Hexagonal CaYPt4In2 from first principles

The starting structure is a calculated one from the Open Quantum Materials Database.

Method
r2SCAN: meta-GGA DFT, gave the structure
PBEsol: plane-wave DFT, relaxed for itself
PET-OMat-S: machine-learned potential, relaxed for itself

Computing times, on virtual CPUs of a shared AMD EPYC server
Method | k-points | One run
r2SCAN | 9×9×4 | 80 s on 1 CPU
PBEsol | 9×9×4 | 32 s on 1 CPU
r2SCAN+SOC | 9×9×4 | 90 s on 2 CPUs
HSE06 | 7×7×3 | 82 s on 4 CPUs
HSE12s | 7×7×3 | 59 s on 4 CPUs
PET-OMat-S | n/a | under 1 s on 1 CPU
One run is the wall time to compute the 8-atom cell from scratch, at fixed geometry with those k-points, plus any analysis of its bands, orbitals and charges, which differs between methods.

The resistivity is only the part that phonons cause in a perfect, ordered crystal, by the Boltzmann equation with harmonic phonons and no thermal expansion. In tests, half of 74 compounds measured 1.1 to 2 times r2SCAN's value, or 1.2 to 2.1 times PBEsol's, in part from their defects. A quarter measured more, carbides often several times as much, and a few about a third less than was computed. Spin-orbit coupling is left out, and can matter with Pt: in tests with Ta, W, Re, Ir and Pt, leaving it out put the resistivity 4 to 36% low. The mean over directions is the inverse of the mean conductivity, and is near a polycrystal's value.

Structure
The crystal is hexagonal (P-6m2). Its primitive cell in POSCAR format:
CaYPt4In2
1.0
4.5514 0 0
-2.2757 3.9416 0
0 0 9.0434
Ca Y In Pt
1 1 2 4
Direct
0 0 0
0.3333 0.6667 0.5
0.6667 0.3333 0.2442
0.6667 0.3333 0.7558
0 0 0.3438
0 0 0.6562
0.3333 0.6667 0.1636
0.3333 0.6667 0.8364

Stability
At 0 K, r2SCAN finds no imaginary vibration in a supercell of 144 atoms.

Properties
Formation energy (eV/atom): r2SCAN gives −0.952, PBEsol gives −0.830, PET-OMat-S gives −0.847
Volume per atom (Å³): r2SCAN gives 20.28, PBEsol gives 19.82, PET-OMat-S gives 20.86
Resistivity from phonons at 300 K (mean over directions), in μΩ cm: r2SCAN gives 16.7, PBEsol gives 15.7
Bulk modulus (GPa): PBEsol gives 121, PET-OMat-S gives 95

It has no band gap in r2SCAN. It has none in HSE06 or HSE12s either.